Relaxed structures: Hf3TaS3Se5

Sheets with different numbers of (100) layers were taken from layered Hf3TaS3Se5, stacked as in the bulk. Indices refer to the conventional cell of the ordered crystal (Pm). Each sheet stands free in vacuum, and its atoms and in-plane lattice relaxed.

A sheet of Hf3TaS3Se5 (Pm), 1 layer, relaxed in PBE+D3(BJ) (GPAW):
12
Lattice="12.5122 0 0 0 3.6081 0 0 0 16.2756" pbc="T T F"
Se 2.074 0 6.506
Se 8.308 0 6.507
Se 5.272 1.804 6.483
S 11.467 1.804 6.708
Ta 6.243 0 8.105
Hf 3.162 1.804 8.144
Hf 12.481 0 8.163
Hf 9.393 1.804 8.169
S 4.245 0 9.563
S 10.386 0 9.628
Se 7.217 1.804 9.735
Se 1.082 1.804 9.802

A sheet of Hf3TaS3Se5 (Pm), 2 layers, relaxed in PBE+D3(BJ) (GPAW):
24
Lattice="12.4888 0 0 0 3.6014 0 0 0 22.2687" pbc="T T F"
Se 2.081 0 6.49
Se 8.281 0 6.495
Se 5.259 1.801 6.479
S 11.433 1.801 6.67
Ta 6.223 0 8.108
Hf 12.452 0 8.125
Hf 3.156 1.801 8.138
Hf 9.374 1.801 8.15
S 4.232 0 9.571
S 10.373 0 9.61
Se 7.211 1.801 9.723
Se 1.06 1.801 9.762
Se 2.105 0 12.544
Se 8.295 0 12.504
Se 5.255 1.801 12.501
S 11.46 1.801 12.692
Ta 6.243 0 14.107
Hf 12.471 0 14.153
Hf 3.173 1.801 14.191
Hf 9.388 1.801 14.156
S 4.264 0 15.602
S 10.376 0 15.617
Se 7.227 1.801 15.737
Se 1.072 1.801 15.814
